Monoclinic Ca12N4As3P from first principles

This crystal was modelled from Ca3NAs (Pnma) by replacing 25% of the As by P in an ordered pattern.

PBEsol: plane-wave DFT (Quantum ESPRESSO), gave the structure
HSE06+D3(BJ): hybrid DFT (VASP), at the PBEsol geometry
PET-MAD-S 1.6: machine-learned potential, relaxed for itself

Computing times, on virtual CPUs of a shared server
Method | k-points | One run
PBEsol (Quantum ESPRESSO) | 3×2×3 | 2.9 min on 8 CPUs
mBJ (VASP) | 3×2×3 | not given
HSE06+D3(BJ) (VASP) | 2×1×2 | not given
PET-MAD-S 1.6 | n/a | under 1 s on 1 CPU
One run is the wall time to compute the 20-atom cell from scratch, at fixed geometry with those k-points, plus any analysis of its bands, orbitals and charges, which differs between methods.

The formation energy's elemental references include orthorhombic P.

Monoclinic, Pm (No. 6), with a = 6.625 Å, b = 9.420 Å, c = 6.643 Å, β = 90.0°
N 2c (1/2, 0.249, 0.001), 2c (0.000, 0.249, 0.499)
Ca 1b (0.043, 1/2, 0.489), 1b (0.458, 1/2, 0.998), 1a (0.550, 0, 0.003), 1a (0.958, 0, 0.516), 2c (0.714, 0.271, 0.286), 2c (0.785, 0.273, 0.785), 2c (0.212, 0.222, 0.212), 2c (0.284, 0.229, 0.716)
P 1a (0.002, 0, 0.974)
As 1a (0.497, 0, 0.480), 1b (0.505, 1/2, 0.523), 1b (0.998, 1/2, 0.020)

At 0 K, PET-MAD-S 1.6 finds no imaginary vibration in a supercell of 80 atoms.

Property | Method and value
Band gap (eV) | PBEsol gives 0.89, HSE06+D3(BJ) gives 1.80
Formation energy (eV/atom) | PBEsol gives −1.166, PET-MAD-S 1.6 gives −1.286
Volume per atom (Å³) | PBEsol gives 20.73, PET-MAD-S 1.6 gives 21.18
Bulk modulus (GPa) | PET-MAD-S 1.6 gives 63
Harmonic-mean electron mass (m_e) | PBEsol gives 0.361

In PBEsol the gap is direct; the valence edge is mainly N p and As p; the conduction edge is mainly Ca d. mBJ in the program VASP disagrees on the harmonic-mean electron mass, giving 0.484 m_e.